Relaxed structures: W2GeSi3

In W2GeSi3, every W atom was replaced by Mo or Ta. Each began in the structure of W2GeSi3, and the atoms and the lattice relaxed within its symmetry.

Ta2GeSi3 (Amm2), held on the lattice of W2GeSi3, relaxed in PBEsol (VASP):
{"group": "Amm2", "cell": {"a": 4.569, "b": 4.569, "c": 7.91}, "sites": [["Ge", "2a", 0, 0, 0.3315], ["Si", "2a", 0, 0, 0.6684], ["Si", "2b", 0.5, 0, 0.1658], ["Si", "2b", 0.5, 0, 0.8327], ["Ta", "2a", 0, 0, 0.9997], ["Ta", "2b", 0.5, 0, 0.5018]]}
